Trigonal TiWS3Se from first principles

This crystal was modelled from TiMoS3Se (R3m; itself made from MoS2 by substitution) by replacing Mo by W.

Method
r2SCAN+D3(BJ): meta-GGA DFT, gave the structure
HSE06+D3(BJ): hybrid DFT, relaxed for itself
rVV10: plane-wave DFT, relaxed for itself

Computing times, on virtual CPUs of a shared AMD EPYC server
Method | k-points | One run
r2SCAN+D3(BJ) | 12×12×12 | 2 min on 1 CPU
rVV10 | 12×12×12 | 77 s on 1 CPU
r2SCAN+rVV10 | 12×12×12 | 80 s on 1 CPU
HSE06+D3(BJ) | 10×10×10 | 54 s on 12 CPUs
One run is the wall time to compute the 6-atom cell from scratch, at fixed geometry with those k-points, plus any analysis of its bands, orbitals and charges, which differs between methods.

The formation energy's elemental references include the S8 molecule. HSE06+D3(BJ): In tests on layered crystals, this functional made a layer's own lattice about 1% too small, and put the layers about 3% too close. HSE06+D3(BJ) tends to make a metal's bands too wide and its moments too large, so a GGA is often nearer to measurement. The density of states is a broadened average over interpolated bands, and can be 20% or more from the value at the Fermi level itself.

Structure
The crystal is trigonal (R3m). Its primitive cell in fractional coordinates:
a, b, c = 3.279, 3.279, 12.416 Å; α, β, γ = 97.59°, 97.59°, 60°
S 0.2896 0.2896 0.8688
S 0.7939 0.7939 0.3816
S 0.8757 0.8757 0.627
Ti 0.5016 0.5016 0.5049
Se 0.3761 0.3761 0.1283
W 0.9971 0.9971 0.9913

Properties
Formation energy (eV/atom): r2SCAN+D3(BJ) gives −1.110, HSE06+D3(BJ) gives −1.118, rVV10 gives −0.982
Volume per atom (Å³): r2SCAN+D3(BJ) gives 19.04, HSE06+D3(BJ) gives 17.81, rVV10 gives 19.68
Bulk modulus (GPa): r2SCAN+D3(BJ) gives 54, rVV10 gives 52
Density of states at E_F (states/eV per atom): r2SCAN+D3(BJ) gives 0.35, HSE06+D3(BJ) gives 0.19, rVV10 gives 0.43
Shear modulus (GPa): r2SCAN+D3(BJ) gives 33, rVV10 gives 28
Highest phonon at Γ (cm⁻¹): rVV10 gives 385

It has no band gap in r2SCAN+D3(BJ), and the states at the Fermi level are mainly Ti d. It has none in HSE06+D3(BJ) either. The tight-binding model GFN1-xTB disagrees on the density of states at E_F, giving 0.74 states/eV per atom.

Stability
At 0 K, rVV10 finds no imaginary vibration at the zone centre.